Crystal record: TiVP2S6 (C2)

The starting structure is that of VPS3 (C2/m), with 1/2 of the V replaced by Ti in one ordered arrangement.

How was it computed?
The geometry is from PBE+D3(BJ) (VASP, 500 eV cutoff) under symmetry constraints.

Computing times, on virtual CPUs of a shared server
Method | k-points | One run
PBE+D3(BJ) (VASP) | 7×7×5 | 3.1 min on 16 CPUs
One run is the wall time to compute the 10-atom cell from scratch, at fixed geometry with those k-points, plus any analysis of its bands, orbitals and charges, which differs between methods.

The spins were started parallel, and another order may lie lower. The k-mesh alone can make changes of about 3% in the density of states, so its trend here is hardly resolved.

What does the calculation predict?
Property | PBE+D3(BJ)

Where are the atoms?
The crystal is monoclinic (C2). Its primitive cell in extended XYZ format, in Å:
10
Lattice="2.9112 -5.0441 0.0009 2.9112 5.0441 0.0009 -1.9403 0 6.2024" pbc="T T T"
P 3.877 0.001 5.108
P 0.005 0.001 1.097
S 0.056 -0.033 4.636
S 3.826 -0.033 1.568
S 2.854 -1.714 4.635
S 2.912 1.747 4.63
S 0.97 1.747 1.574
S 1.028 -1.714 1.57
Ti 2.911 1.685 0.001
V 2.911 -1.685 0.001